Crystal record: TaPd6Zn (P4/mmm)

The starting structure is a calculated one from the Alexandria database (agm005766160).

Method
r2SCAN: meta-GGA DFT (our DFT code), gave the structure
PBEsol: plane-wave DFT (our DFT code), relaxed for itself

Computing times, on virtual CPUs of a shared AMD EPYC server
Method | k-points | One run
r2SCAN (our DFT code) | 10×10×5 | 63 s on 1 CPU
PBEsol (our DFT code) | 10×10×5 | 39 s on 1 CPU
MS-B86bl (VASP) | 10×10×5 | not given
SCAN (GPAW) | 10×10×5 | not given
sX-LDA (VASP) | 8×8×4 | not given
HSE06 (our DFT code) | 8×8×4 | 44 s on 6 CPUs
One run is the wall time to compute the 8-atom cell from scratch, at fixed geometry with those k-points, plus any analysis of its bands, orbitals and charges, which differs between methods. sX-LDA (VASP) takes its exact exchange from every second k-point along each axis.

The resistivity is only the part that phonons cause in a perfect, ordered crystal, by the Boltzmann equation with harmonic phonons and no thermal expansion. In tests, half of 74 compounds measured 1.1 to 2 times r2SCAN's value, or 1.2 to 2.1 times PBEsol's, in part from their defects. A quarter measured more, carbides often several times as much, and a few about a third less than was computed. Spin-orbit coupling is left out, and can matter with Ta: in tests with Ta, W, Re, Ir and Pt, leaving it out put the resistivity 4 to 36% low. The mean over directions is the inverse of the mean conductivity, and is near a polycrystal's value.

Properties
Property | r2SCAN | PBEsol
Formation energy (eV/atom) | −0.491 | −0.498
Volume per atom (Å³) | 14.88 | 14.59
Resistivity from phonons at 300 K (mean over directions), in μΩ cm | 15.7 | 16.7
Bulk modulus (GPa) | n/a | 204

It has no band gap in r2SCAN, and the states at the Fermi level are mainly Pd d. It has none in sX-LDA or HSE06 either.

Stability
At 0 K, r2SCAN finds no imaginary vibration in a supercell of 144 atoms.

Structure
data_TaPd6Zn
_symmetry_space_group_name_H-M 'P4/mmm'
_symmetry_Int_Tables_number 123
_cell_length_a 3.923
_cell_length_b 3.923
_cell_length_c 7.734
_cell_angle_alpha 90
_cell_angle_beta 90
_cell_angle_gamma 90
loop_
_atom_site_label
_atom_site_fract_x
_atom_site_fract_y
_atom_site_fract_z
Zn1 0 0 0.5
Pd1 0.5 0.5 0
Pd2 0.5 0.5 0.5
Pd3 0 0.5 0.2469
Ta1 0 0 0